Relaxed structures: Cd3STe2

In Cd3STe2, every Cd atom was replaced by Mg, Zn or Hg. Each began in the structure of Cd3STe2, and the atoms and the lattice relaxed within its symmetry.

Cd3STe2 (P3m1), relaxed in PBEsol (VASP):
{"group": "P3m1", "cell": {"a": 4.435, "c": 21.786}, "sites": [["Cd", "1b", "1/3", "2/3", 0.0059], ["Cd", "1b", "1/3", "2/3", 0.3285], ["Cd", "1b", "1/3", "2/3", 0.683], ["Cd", "1c", "2/3", "1/3", 0.1506], ["Cd", "1c", "2/3", "1/3", 0.5057], ["Cd", "1c", "2/3", "1/3", 0.8277], ["S", "1b", "1/3", "2/3", 0.1218], ["S", "1b", "1/3", "2/3", 0.7989], ["Te", "1b", "1/3", "2/3", 0.4569], ["Te", "1c", "2/3", "1/3", 0.2799], ["Te", "1c", "2/3", "1/3", 0.634], ["Te", "1c", "2/3", "1/3", 0.957]]}

Cd3STe2 (P3m1), relaxed in GAM (VASP):
{"group": "P3m1", "cell": {"a": 4.6, "c": 22.602}, "sites": [["Cd", "1b", "1/3", "2/3", 0.0052], ["Cd", "1b", "1/3", "2/3", 0.328], ["Cd", "1b", "1/3", "2/3", 0.6833], ["Cd", "1c", "2/3", "1/3", 0.1511], ["Cd", "1c", "2/3", "1/3", 0.5056], ["Cd", "1c", "2/3", "1/3", 0.8287], ["S", "1b", "1/3", "2/3", 0.1205], ["S", "1b", "1/3", "2/3", 0.7984], ["Te", "1b", "1/3", "2/3", 0.4571], ["Te", "1c", "2/3", "1/3", 0.2801], ["Te", "1c", "2/3", "1/3", 0.6346], ["Te", "1c", "2/3", "1/3", 0.9573]]}

Cd3STe2 (P3m1), relaxed in HSE06 (VASP):
{"group": "P3m1", "cell": {"a": 4.478, "c": 22.029}, "sites": [["Cd", "1b", "1/3", "2/3", 0.0058], ["Cd", "1b", "1/3", "2/3", 0.3286], ["Cd", "1b", "1/3", "2/3", 0.6826], ["Cd", "1c", "2/3", "1/3", 0.1512], ["Cd", "1c", "2/3", "1/3", 0.5055], ["Cd", "1c", "2/3", "1/3", 0.8281], ["S", "1b", "1/3", "2/3", 0.1215], ["S", "1b", "1/3", "2/3", 0.7983], ["Te", "1b", "1/3", "2/3", 0.4571], ["Te", "1c", "2/3", "1/3", 0.2803], ["Te", "1c", "2/3", "1/3", 0.634], ["Te", "1c", "2/3", "1/3", 0.9572]]}

Mg3STe2 (P3m1), relaxed in PBEsol (VASP):
{"group": "P3m1", "cell": {"a": 4.374, "c": 21.303}, "sites": [["Mg", "1b", "1/3", "2/3", 0.0069], ["Mg", "1b", "1/3", "2/3", 0.326], ["Mg", "1b", "1/3", "2/3", 0.6874], ["Mg", "1c", "2/3", "1/3", 0.1457], ["Mg", "1c", "2/3", "1/3", 0.5064], ["Mg", "1c", "2/3", "1/3", 0.826], ["S", "1b", "1/3", "2/3", 0.121], ["S", "1b", "1/3", "2/3", 0.8014], ["Te", "1b", "1/3", "2/3", 0.4573], ["Te", "1c", "2/3", "1/3", 0.277], ["Te", "1c", "2/3", "1/3", 0.6376], ["Te", "1c", "2/3", "1/3", 0.9573]]}

Mg3STe2 (P3m1), relaxed in GAM (VASP):
{"group": "P3m1", "cell": {"a": 4.442, "c": 21.765}, "sites": [["Mg", "1b", "1/3", "2/3", 0.0073], ["Mg", "1b", "1/3", "2/3", 0.3261], ["Mg", "1b", "1/3", "2/3", 0.6869], ["Mg", "1c", "2/3", "1/3", 0.1473], ["Mg", "1c", "2/3", "1/3", 0.5061], ["Mg", "1c", "2/3", "1/3", 0.8272], ["S", "1b", "1/3", "2/3", 0.1197], ["S", "1b", "1/3", "2/3", 0.7994], ["Te", "1b", "1/3", "2/3", 0.4572], ["Te", "1c", "2/3", "1/3", 0.2777], ["Te", "1c", "2/3", "1/3", 0.6372], ["Te", "1c", "2/3", "1/3", 0.9578]]}

Mg3STe2 (P3m1), relaxed in r2SCAN (VASP):
{"group": "P3m1", "cell": {"a": 4.384, "c": 21.407}, "sites": [["Mg", "1b", "1/3", "2/3", 0.0069], ["Mg", "1b", "1/3", "2/3", 0.3265], ["Mg", "1b", "1/3", "2/3", 0.6865], ["Mg", "1c", "2/3", "1/3", 0.147], ["Mg", "1c", "2/3", "1/3", 0.5062], ["Mg", "1c", "2/3", "1/3", 0.8266], ["S", "1b", "1/3", "2/3", 0.1206], ["S", "1b", "1/3", "2/3", 0.8002], ["Te", "1b", "1/3", "2/3", 0.4574], ["Te", "1c", "2/3", "1/3", 0.2778], ["Te", "1c", "2/3", "1/3", 0.637], ["Te", "1c", "2/3", "1/3", 0.9575]]}

Mg3STe2 (P3m1), relaxed in HSE06 (VASP):
{"group": "P3m1", "cell": {"a": 4.381, "c": 21.406}, "sites": [["Mg", "1b", "1/3", "2/3", 0.0068], ["Mg", "1b", "1/3", "2/3", 0.3264], ["Mg", "1b", "1/3", "2/3", 0.6867], ["Mg", "1c", "2/3", "1/3", 0.1468], ["Mg", "1c", "2/3", "1/3", 0.5063], ["Mg", "1c", "2/3", "1/3", 0.8266], ["S", "1b", "1/3", "2/3", 0.1205], ["S", "1b", "1/3", "2/3", 0.8003], ["Te", "1b", "1/3", "2/3", 0.4574], ["Te", "1c", "2/3", "1/3", 0.2777], ["Te", "1c", "2/3", "1/3", 0.6371], ["Te", "1c", "2/3", "1/3", 0.9574]]}

Zn3STe2 (P3m1), relaxed in GAM (VASP):
{"group": "P3m1", "cell": {"a": 4.278, "c": 21.009}, "sites": [["S", "1b", "1/3", "2/3", 0.1194], ["S", "1b", "1/3", "2/3", 0.7964], ["Te", "1b", "1/3", "2/3", 0.4576], ["Te", "1c", "2/3", "1/3", 0.2809], ["Te", "1c", "2/3", "1/3", 0.6346], ["Te", "1c", "2/3", "1/3", 0.9576], ["Zn", "1b", "1/3", "2/3", 0.0058], ["Zn", "1b", "1/3", "2/3", 0.3283], ["Zn", "1b", "1/3", "2/3", 0.683], ["Zn", "1c", "2/3", "1/3", 0.152], ["Zn", "1c", "2/3", "1/3", 0.5055], ["Zn", "1c", "2/3", "1/3", 0.8288]]}

Hg3STe2 (P3m1), relaxed in PBEsol (VASP):
{"group": "P3m1", "cell": {"a": 4.461, "c": 21.951}, "sites": [["Hg", "1b", "1/3", "2/3", 0.0054], ["Hg", "1b", "1/3", "2/3", 0.3292], ["Hg", "1b", "1/3", "2/3", 0.682], ["Hg", "1c", "2/3", "1/3", 0.1517], ["Hg", "1c", "2/3", "1/3", 0.5059], ["Hg", "1c", "2/3", "1/3", 0.8286], ["S", "1b", "1/3", "2/3", 0.1216], ["S", "1b", "1/3", "2/3", 0.7978], ["Te", "1b", "1/3", "2/3", 0.4569], ["Te", "1c", "2/3", "1/3", 0.2808], ["Te", "1c", "2/3", "1/3", 0.6331], ["Te", "1c", "2/3", "1/3", 0.9571]]}

Hg3STe2 (P3m1), relaxed in GAM (VASP):
{"group": "P3m1", "cell": {"a": 4.653, "c": 22.86}, "sites": [["Hg", "1b", "1/3", "2/3", 0.0046], ["Hg", "1b", "1/3", "2/3", 0.3288], ["Hg", "1b", "1/3", "2/3", 0.6823], ["Hg", "1c", "2/3", "1/3", 0.1527], ["Hg", "1c", "2/3", "1/3", 0.5059], ["Hg", "1c", "2/3", "1/3", 0.8299], ["S", "1b", "1/3", "2/3", 0.12], ["S", "1b", "1/3", "2/3", 0.7969], ["Te", "1b", "1/3", "2/3", 0.4571], ["Te", "1c", "2/3", "1/3", 0.281], ["Te", "1c", "2/3", "1/3", 0.6336], ["Te", "1c", "2/3", "1/3", 0.9572]]}

Hg3STe2 (P3m1), relaxed in r2SCAN (VASP):
{"group": "P3m1", "cell": {"a": 4.501, "c": 22.153}, "sites": [["Hg", "1b", "1/3", "2/3", 0.0053], ["Hg", "1b", "1/3", "2/3", 0.3292], ["Hg", "1b", "1/3", "2/3", 0.6819], ["Hg", "1c", "2/3", "1/3", 0.1519], ["Hg", "1c", "2/3", "1/3", 0.5059], ["Hg", "1c", "2/3", "1/3", 0.8289], ["S", "1b", "1/3", "2/3", 0.1214], ["S", "1b", "1/3", "2/3", 0.7975], ["Te", "1b", "1/3", "2/3", 0.4569], ["Te", "1c", "2/3", "1/3", 0.2808], ["Te", "1c", "2/3", "1/3", 0.6331], ["Te", "1c", "2/3", "1/3", 0.9571]]}

Hg3STe2 (P3m1), relaxed in HSE06 (VASP):
{"group": "P3m1", "cell": {"a": 4.492, "c": 22.131}, "sites": [["Hg", "1b", "1/3", "2/3", 0.0052], ["Hg", "1b", "1/3", "2/3", 0.3292], ["Hg", "1b", "1/3", "2/3", 0.6817], ["Hg", "1c", "2/3", "1/3", 0.1521], ["Hg", "1c", "2/3", "1/3", 0.5057], ["Hg", "1c", "2/3", "1/3", 0.829], ["S", "1b", "1/3", "2/3", 0.1214], ["S", "1b", "1/3", "2/3", 0.7972], ["Te", "1b", "1/3", "2/3", 0.457], ["Te", "1c", "2/3", "1/3", 0.2812], ["Te", "1c", "2/3", "1/3", 0.6329], ["Te", "1c", "2/3", "1/3", 0.9572]]}

Hg3STe2 (P3m1), held on the lattice of Cd3STe2, relaxed in PBEsol (VASP):
{"group": "P3m1", "cell": {"a": 4.435, "c": 21.786}, "sites": [["Hg", "1b", "1/3", "2/3", 0.0054], ["Hg", "1b", "1/3", "2/3", 0.3291], ["Hg", "1b", "1/3", "2/3", 0.6822], ["Hg", "1c", "2/3", "1/3", 0.1512], ["Hg", "1c", "2/3", "1/3", 0.5059], ["Hg", "1c", "2/3", "1/3", 0.8283], ["S", "1b", "1/3", "2/3", 0.1219], ["S", "1b", "1/3", "2/3", 0.7983], ["Te", "1b", "1/3", "2/3", 0.4569], ["Te", "1c", "2/3", "1/3", 0.2805], ["Te", "1c", "2/3", "1/3", 0.6333], ["Te", "1c", "2/3", "1/3", 0.957]]}

Hg3STe2 (P3m1), held on the lattice of Cd3STe2, relaxed in GAM (VASP):
{"group": "P3m1", "cell": {"a": 4.6, "c": 22.601}, "sites": [["Hg", "1b", "1/3", "2/3", 0.0049], ["Hg", "1b", "1/3", "2/3", 0.3287], ["Hg", "1b", "1/3", "2/3", 0.6823], ["Hg", "1c", "2/3", "1/3", 0.1524], ["Hg", "1c", "2/3", "1/3", 0.5059], ["Hg", "1c", "2/3", "1/3", 0.8296], ["S", "1b", "1/3", "2/3", 0.1207], ["S", "1b", "1/3", "2/3", 0.7973], ["Te", "1b", "1/3", "2/3", 0.4569], ["Te", "1c", "2/3", "1/3", 0.2807], ["Te", "1c", "2/3", "1/3", 0.6334], ["Te", "1c", "2/3", "1/3", 0.9572]]}

Hg3STe2 (P3m1), held on the lattice of Cd3STe2, relaxed in r2SCAN (VASP):
{"group": "P3m1", "cell": {"a": 4.478, "c": 21.988}, "sites": [["Hg", "1b", "1/3", "2/3", 0.0053], ["Hg", "1b", "1/3", "2/3", 0.3291], ["Hg", "1b", "1/3", "2/3", 0.682], ["Hg", "1c", "2/3", "1/3", 0.1515], ["Hg", "1c", "2/3", "1/3", 0.5059], ["Hg", "1c", "2/3", "1/3", 0.8286], ["S", "1b", "1/3", "2/3", 0.1217], ["S", "1b", "1/3", "2/3", 0.798], ["Te", "1b", "1/3", "2/3", 0.4569], ["Te", "1c", "2/3", "1/3", 0.2807], ["Te", "1c", "2/3", "1/3", 0.6332], ["Te", "1c", "2/3", "1/3", 0.9571]]}

Hg3STe2 (P3m1), held on the lattice of Cd3STe2, relaxed in HSE06 (VASP):
{"group": "P3m1", "cell": {"a": 4.478, "c": 22.028}, "sites": [["Hg", "1b", "1/3", "2/3", 0.0053], ["Hg", "1b", "1/3", "2/3", 0.3291], ["Hg", "1b", "1/3", "2/3", 0.6818], ["Hg", "1c", "2/3", "1/3", 0.1518], ["Hg", "1c", "2/3", "1/3", 0.5057], ["Hg", "1c", "2/3", "1/3", 0.8289], ["S", "1b", "1/3", "2/3", 0.1216], ["S", "1b", "1/3", "2/3", 0.7975], ["Te", "1b", "1/3", "2/3", 0.457], ["Te", "1c", "2/3", "1/3", 0.2811], ["Te", "1c", "2/3", "1/3", 0.633], ["Te", "1c", "2/3", "1/3", 0.9573]]}
